TiC2O6 (C2)

TiC2O6 was modelled from TiSi2O6 (C2; itself made from SiO2 by substitution) by replacing Si by C.

How was it computed?
VASP relaxed the cell in PBEsol, with PBE PAW potentials (C, O, Ti_sv), a 520 eV cutoff, Gaussian smearing of 0.02 eV. That geometry also served for the hybrid HSE06 (VASP) and MS2 (VASP). A copy was also relaxed with the machine-learned potential SevenNet-l3i5.

The HSE06 k-mesh misses a band edge, which was reached by a step of 0.08 eV along the PBEsol bands. The formation energy's elemental references include diamond-cubic C.

Where are the atoms?
Monoclinic, C2 (No. 5), with a = 8.703 Å, b = 4.090 Å, c = 4.979 Å, β = 90.6°
O 4c (0.105, 0.305, 0.234), 4c (0.362, 0.302, 0.189), 4c (0.259, 0.381, 0.605)
C 4c (0.242, 0.231, 0.354)
Ti 2a (0, 0.561, 0)

Ti has 4 O at 1.81 to 1.82 Å; C has 4 O at 1.36 to 1.45 Å.

What does the calculation predict?
Property | Method and value
Band gap (eV) | PBEsol gives 3.28, HSE06 gives 4.98, MS2 gives 3.67
Formation energy (eV/atom) | PBEsol gives −1.722, SevenNet-l3i5 gives −1.600
Volume per atom (Å³) | PBEsol gives 9.84, SevenNet-l3i5 gives 10.21
Mean static permittivity | PBEsol gives 9.5
Bulk modulus (GPa) | SevenNet-l3i5 gives 90
Mean electronic permittivity | PBEsol gives 4.06

In PBEsol the gap is indirect; the valence edge is mainly O p; the conduction edge is mainly Ti d.

What is known of its stability?
At 0 K, PBEsol finds no imaginary vibration at the zone centre, though SevenNet-l3i5 finds it unstable, with imaginary vibration in a supercell of 72 atoms (down to 39i cm⁻¹).

Computing times, on virtual CPUs of a shared server
Method | k-points | One run
PBEsol (VASP) | 6×6×5 | 1.8 min on 1 CPU
MS2 (VASP) | 6×6×5 | 6.4 min on 1 CPU
HSE06 (VASP) | 3×3×3 | 4.7 min on 2 CPUs
SevenNet-l3i5 | n/a | under 1 s on 1 CPU
One run is the wall time to compute the 9-atom cell from scratch, at fixed geometry with those k-points, plus any analysis of its bands, orbitals and charges, which differs between methods.